Relaxed structures: Pb3Sn

Films of Pb3Sn with (0001) faces were cut to different thicknesses. Each has the bulk's composition, and bare surfaces. The in-plane lattice was held at the bulk's, and all atoms relaxed.

Pb3Sn (P63/mmc), relaxed in PBEsol:
{"group": "P6_3/mmc", "cell": {"a": 6.976, "c": 5.501}, "sites": [["Pb", "6h", 0.169, 0.338, 0.25], ["Sn", "2d", "1/3", "2/3", 0.75]]}

The (0001) surface of Pb3Sn (P63/mmc), 5.6 Å film, relaxed in PBEsol:
8
Lattice="6.9771 0 0 -3.4886 6.0424 0 0 0 15.8226" pbc="T T F"
Pb 0 2.009 6.596
Pb -1.749 5.038 6.596
Pb 1.749 5.038 6.596
Sn 3.489 2.014 6.767
Sn 0 4.028 9.055
Pb 1.74 1.005 9.226
Pb 5.237 1.005 9.226
Pb 3.489 4.033 9.226

The (0001) surface of Pb3Sn (P63/mmc), 8.5 Å film, relaxed in PBEsol:
12
Lattice="6.9771 0 0 -3.4886 6.0424 0 0 0 18.6451" pbc="T T F"
Pb 0 2.033 6.59
Pb -1.728 5.026 6.59
Pb 1.728 5.026 6.59
Sn 3.489 2.014 6.674
Pb 1.754 1.012 9.323
Pb 5.224 1.012 9.323
Sn 0 4.028 9.323
Pb 3.489 4.017 9.323
Sn 3.489 2.014 11.972
Pb 0 2.033 12.056
Pb -1.728 5.026 12.056
Pb 1.728 5.026 12.056

The (0001) surface of Pb3Sn (P63/mmc), 11.3 Å film, relaxed in PBEsol:
16
Lattice="6.9771 0 0 -3.4886 6.0424 0 0 0 21.4677" pbc="T T F"
Pb 0 2.023 6.593
Pb -1.737 5.031 6.593
Pb 1.737 5.031 6.593
Sn 3.489 2.014 6.685
Sn 0 4.028 9.183
Pb 1.76 1.016 9.293
Pb 5.217 1.016 9.293
Pb 3.489 4.011 9.293
Pb 0 2.032 12.175
Pb -1.729 5.026 12.175
Pb 1.729 5.026 12.175
Sn 3.489 2.014 12.285
Sn 0 4.028 14.783
Pb 1.752 1.011 14.875
Pb 5.225 1.011 14.875
Pb 3.489 4.019 14.875

The (0001) surface of Pb3Sn (P63/mmc), 14.1 Å film, relaxed in PBEsol:
20
Lattice="6.9771 0 0 -3.4886 6.0424 0 0 0 24.2903" pbc="T T F"
Pb 0 2.043 6.66
Pb -1.719 5.021 6.66
Pb 1.719 5.021 6.66
Sn 3.489 2.014 6.832
Sn 0 4.028 9.256
Pb 1.732 1 9.359
Pb 5.245 1 9.359
Pb 3.489 4.042 9.359
Sn 3.489 2.014 12.145
Pb 0 2.077 12.145
Pb -1.69 5.004 12.145
Pb 1.69 5.004 12.145
Pb 1.732 1 14.931
Pb 5.245 1 14.931
Pb 3.489 4.042 14.931
Sn 0 4.028 15.035
Sn 3.489 2.014 17.459
Pb 0 2.043 17.63
Pb -1.719 5.021 17.63
Pb 1.719 5.021 17.63
